Relaxed structures: Au2GeBi2

Films of Au2GeBi2 were cut with (001), (010), (100) or (110) faces. Each has the bulk's composition, and bare surfaces. Indices refer to the conventional cell of the ordered crystal (P-1). The in-plane lattice was held at the bulk's, and all atoms relaxed.

The (001) surface of Au2GeBi2 (P-1), 9.0 Å film, relaxed in PBEsol:
10
Lattice="6.3109 0.0008 0 -1.3042 4.0255 0 0 0 20.3498" pbc="T T F"
Bi 3.587 3.482 6.64
Au -0.258 2.229 7.039
Bi 2.093 0.849 7.893
Ge 5.557 1.241 9.298
Au 3.487 2.923 9.497
Au 1.649 1.399 10.853
Ge -0.42 3.081 11.051
Bi 3.043 3.473 12.457
Au 5.395 2.093 13.311
Bi 1.55 0.84 13.71

The (100) surface of Au2GeBi2 (P-1), 7.9 Å film, relaxed in PBEsol:
20
Lattice="9.2487 -0.002 0 -0.4902 6.2919 0 0 0 19.6352" pbc="T T F"
Bi 8.123 3.236 6.63
Ge 1.112 5.438 6.633
Bi 4.307 2.562 6.755
Au 9.179 0.842 7.689
Au 3.557 4.896 8.054
Au 1.173 3.403 8.339
Bi 6.246 0.666 8.441
Au 6.156 3.906 8.628
Bi 2.713 0.943 8.866
Ge 8.444 4.99 9.08
Ge 2.56 3.878 10.555
Bi 8.781 1.633 10.769
Au 4.848 4.962 11.007
Bi 5.249 1.91 11.194
Au 0.582 5.467 11.296
Au 7.447 3.973 11.581
Au 2.315 1.734 11.946
Bi 7.187 0.014 12.88
Ge 0.643 3.432 13.002
Bi 2.881 5.632 13.005

The (110) surface of Au2GeBi2 (P-1), 7.7 Å film, relaxed in PBEsol:
20
Lattice="6.4247 0.001 0 -0.6081 9.2287 0 0 0 20.4395" pbc="T T F"
Bi 2.872 0.988 6.971
Au 4.52 3.171 7.538
Bi 3.25 5.685 7.723
Au 4.262 8.43 7.757
Ge -0.035 1.355 8.036
Bi 0.586 7.638 8.11
Bi 0.313 4.34 9.07
Au 2.199 0.657 9.778
Au 4.982 6.573 9.933
Ge 3.739 2.692 10.065
Ge 3.987 8.981 10.374
Au 2.745 5.1 10.507
Au 6.136 1.787 10.661
Bi 0.989 7.332 11.37
Bi 0.715 4.034 12.33
Ge 1.945 1.089 12.404
Au 3.464 3.243 12.683
Bi 4.476 5.988 12.717
Au 3.206 8.503 12.901
Bi 5.463 1.457 13.469
